Relaxed structures: In2SeS

Biaxial strain was applied to a sheet of In2SeS in its plane. Positive strain is tensile. Only the atoms relaxed in the strained cells.

A sheet of In2SeS, -1.2% biaxial strain in its plane, relaxed in PBEsol (GPAW):
4
Lattice="3.861 0 0 -1.9305 3.3437 0 0 0 18.2473" pbc="T T F"
Se 0 2.229 6.478
In 1.931 1.115 7.834
In 1.931 1.115 10.598
S 0 2.229 11.775

A sheet of In2SeS, +1.2% biaxial strain in its plane, relaxed in PBEsol (GPAW):
4
Lattice="3.9548 0 0 -1.9774 3.425 0 0 0 18.2473" pbc="T T F"
Se 0 2.283 6.528
In 1.977 1.142 7.832
In 1.977 1.142 10.602
S 0 2.283 11.723

A sheet of In2SeS, +2.4% biaxial strain in its plane, relaxed in PBEsol (GPAW):
4
Lattice="4.0017 0 0 -2.0009 3.4656 0 0 0 18.2473" pbc="T T F"
Se 0 2.31 6.553
In 2.001 1.155 7.831
In 2.001 1.155 10.604
S 0 2.31 11.697
